Mo2Mn2Ni4P3 (Pmmn)

The starting structure is that of Mo2Ni6P3 (Pmmn), with the Ni on one of its sites replaced by Mn.

VASP relaxed the atoms and the lattice in PBE, with PBE PAW potentials (P, Mn_pv, Ni_pv, Mo_pv), a 520 eV cutoff, Gaussian smearing of 0.1 eV and 7×2×5 k-points along the computed cell's own vectors. The spins are collinear and spin–orbit coupling is left out, so no moment has an orbital part. An atom's moment is the part within a sphere round it, so the atoms' moments needn't add up to the cell's. In a test, such moments on V to Ni lay typically 0.2 to 0.4 μB from measured ordered moments. In a test, a search of spin orders like the one below ended with antiparallel spins for three in four known antiferromagnets, and with parallel ones for seven in eight ferromagnets.

Computing times, on virtual CPUs of a shared server
Method | k-points | Work | Runs | Total CPU time
PBE (VASP) | 7×2×5 | 1 cell of 22 atoms, relaxed | 10 | 8.1 h
A total includes any relaxation, mostly from another method's geometry, and further runs for band edges, spin states, other properties or references, whose cells and meshes can differ.

The PBE formation energy is against the pure elements, each relaxed by the same method, and has no fitted corrections. In a test on known compounds, such values lay typically 0.05 eV per atom from measured enthalpies, and over 0.18 in one case of ten. It doesn't show whether the crystal is stable against other compounds.

The crystal is orthorhombic (Pmmn). Its 22-atom cell in POSCAR format:
Mo2Mn2Ni4P3
1.0
3.6036 0 0
0 12.8545 0
0 0 5.6932
P Mn Ni Mo
6 4 8 4
Direct
0 0.3645 0.8322
0.5 0.8645 0.1678
0 0 0.6681
0.5 0.5 0.3319
0.5 0.1355 0.1678
0 0.6355 0.8322
0.5 0.7117 0.6246
0 0.7883 0.3754
0 0.2117 0.3754
0.5 0.2883 0.6246
0.5 0.0989 0.5471
0.5 0 0.9304
0 0.5 0.0696
0.5 0.5 0.7327
0 0 0.2673
0.5 0.9011 0.5471
0 0.5989 0.4529
0 0.4011 0.4529
0.5 0.6712 0.1231
0 0.8288 0.8769
0 0.1712 0.8769
0.5 0.3288 0.1231

Spin moments in μB, in the same order of atoms:
PBE: 0.03 0.03 0.00 0.00 −0.03 −0.03 2.45 −2.45 2.45 −2.45 0.06 0.00 0.00 0.00 0.00 −0.06 0.06 −0.06 −0.05 0.05 −0.05 0.05

Property | Method and value
Net spin moment of the 22-atom cell | PBE gives 0.01 μB
Formation energy | PBE gives −0.453 eV/atom
Volume | PBE gives 11.99 Å³ per atom

In PBE the state given has antiparallel spins that cancel, and no gap or one of under 0.1 eV. Its spins started with sizes of 4 μB on Mn. The crystal was first relaxed from a start with parallel spins, and two other patterns of signs were then tried at that geometry. The lower lay 52 meV per atom of Mn below the first state, so it was relaxed in its turn and is the one given. The first had parallel spins, with a net moment of 7.09 μB for this cell. An order that wasn't tried may lie lower. The relaxation kept the symmetry of the atoms and their starting spins. Any distortions of under 0.02 Å were then averaged out.